Relaxed structures: VS

A uniaxial stress strained VS along [100]. Positive strain is tensile. The atoms and the rest of the lattice relaxed, so that the only stress is the imposed one.

VS (Pnma), -1.6% uniaxial strain along [100], relaxed in r2SCAN (VASP):
{"group": "Pnma", "cell": {"a": 5.754, "b": 3.229, "c": 5.799}, "sites": [["S", "4c", 0.2158, 0.25, 0.5774], ["V", "4c", 0.0123, 0.25, 0.1925]]}

VS (Pnma), -1.6% uniaxial strain along [100], relaxed in PBEsol (VASP):
{"group": "Pnma", "cell": {"a": 5.681, "b": 3.171, "c": 5.762}, "sites": [["S", "4c", 0.2146, 0.25, 0.5752], ["V", "4c", 0.012, 0.25, 0.1955]]}

VS (Pnma), -0.8% uniaxial strain along [100], relaxed in r2SCAN (VASP):
{"group": "Pnma", "cell": {"a": 5.801, "b": 3.22, "c": 5.78}, "sites": [["S", "4c", 0.2163, 0.25, 0.5774], ["V", "4c", 0.012, 0.25, 0.1925]]}

VS (Pnma), -0.8% uniaxial strain along [100], relaxed in PBEsol (VASP):
{"group": "Pnma", "cell": {"a": 5.727, "b": 3.161, "c": 5.741}, "sites": [["S", "4c", 0.2159, 0.25, 0.5754], ["V", "4c", 0.0114, 0.25, 0.1965]]}

VS (Pnma), +0.8% uniaxial strain along [100], relaxed in r2SCAN (VASP):
{"group": "Pnma", "cell": {"a": 5.895, "b": 3.202, "c": 5.743}, "sites": [["S", "4c", 0.2175, 0.25, 0.5777], ["V", "4c", 0.0115, 0.25, 0.1929]]}

VS (Pnma), +0.8% uniaxial strain along [100], relaxed in PBEsol (VASP):
{"group": "Pnma", "cell": {"a": 5.819, "b": 3.142, "c": 5.697}, "sites": [["S", "4c", 0.2188, 0.25, 0.5762], ["V", "4c", 0.0099, 0.25, 0.199]]}

VS (Pnma), +1.6% uniaxial strain along [100], relaxed in r2SCAN (VASP) (doubtful):
{"group": "Pnma", "cell": {"a": 5.941, "b": 3.195, "c": 5.724}, "sites": [["S", "4c", 0.2178, 0.25, 0.5777], ["V", "4c", 0.0114, 0.25, 0.1926]]}

VS (Pnma), +1.6% uniaxial strain along [100], relaxed in PBEsol (VASP):
{"group": "Pnma", "cell": {"a": 5.866, "b": 3.134, "c": 5.673}, "sites": [["S", "4c", 0.2204, 0.25, 0.5767], ["V", "4c", 0.0091, 0.25, 0.2005]]}

VS (Pnma), +1.6% uniaxial strain along [100], other dimensions held, relaxed in r2SCAN (VASP):
{"group": "Pnma", "cell": {"a": 5.941, "b": 3.21, "c": 5.763}, "sites": [["S", "4c", 0.2173, 0.25, 0.5774], ["V", "4c", 0.0123, 0.25, 0.1905]]}

VS (Pnma), +1.6% uniaxial strain along [100], other dimensions held, relaxed in PBEsol (VASP):
{"group": "Pnma", "cell": {"a": 5.866, "b": 3.152, "c": 5.719}, "sites": [["S", "4c", 0.2202, 0.25, 0.5765], ["V", "4c", 0.0096, 0.25, 0.1991]]}
